Crystal record: Ga5PAs2Sb2 (I-4m2)

The starting structure is that of GaSb (F-43m), with 1/5 of the Sb replaced by P and 2/5 of the Sb replaced by As in one ordered arrangement.

How was it computed?
Our DFT code relaxed the cell in HSE06, with our DFT code's soft PAW datasets, plane waves to 420 eV, Gaussian smearing of 0.02 eV. A copy was also relaxed with r2SCAN (our DFT code) and the machine-learned potential SevenNet-0.

Computing times, on virtual CPUs of a shared AMD EPYC server
Method | k-points | One run
HSE06 (our DFT code) | 6×6×6 | 71 s on 8 CPUs
HSE06 (VASP) | 4×4×4 | not given
r2SCAN (our DFT code) | 6×6×6 | 86 s on 1 CPU
r2SCAN+SOC (our DFT code) | 6×6×6 | 85 s on 2 CPUs
HSEsol (VASP) | 3×3×3 | not given
SevenNet-0 | n/a | under 1 s on 1 CPU
One run is the wall time to compute the 10-atom cell from scratch, at fixed geometry with those k-points, plus any analysis of its bands, orbitals and charges, which differs between methods. Semilocal runs correct the energies, forces and stresses of HSE06 (VASP) for a coarse k-mesh, and a single run's time leaves them out.

Spin-orbit coupling is left out of the properties listed below, though the crystal holds Sb. The formation energy's elemental references include orthorhombic P.

Where are the atoms?
The crystal is tetragonal (I-4m2). Its primitive cell in POSCAR format:
Ga5PAs2Sb2
1.0
0 4.1184 0
-4.1184 0 0
-2.0592 -2.0592 14.551
P Ga As Sb
1 5 2 2
Direct
0.25 0.25 0.5
0.7946 0.2054 0.5892
0.2054 0.7946 0.4108
0.5956 0.4044 0.1913
0 0 0
0.4044 0.5956 0.8087
0.0478 0.4522 0.0956
0.4522 0.0478 0.9044
0.6505 0.8495 0.301
0.8495 0.6505 0.699

What does the calculation predict?
Method | Band gap (eV) | Formation energy (eV/atom) | Volume per atom (Å³) | Bulk modulus (GPa)
HSE06 | 0.80 | −0.338 | 24.68 | n/a
r2SCAN | 0.48 | −0.330 | 24.54 | n/a
SevenNet-0 | n/a | −0.248 | 25.32 | 50

In HSE06 the gap is direct. Local-orbital optB88-vdW in the program CP2K disagrees on the band gap, giving 0.00 eV. SOGGA typically makes a semiconductor's gap 1.2 eV too narrow. SOGGA in the program VASP disagrees on the band gap, giving 0.03 eV.

What is known of its stability?
At 0 K, PBEsol in our DFT code finds no imaginary vibration at the zone centre.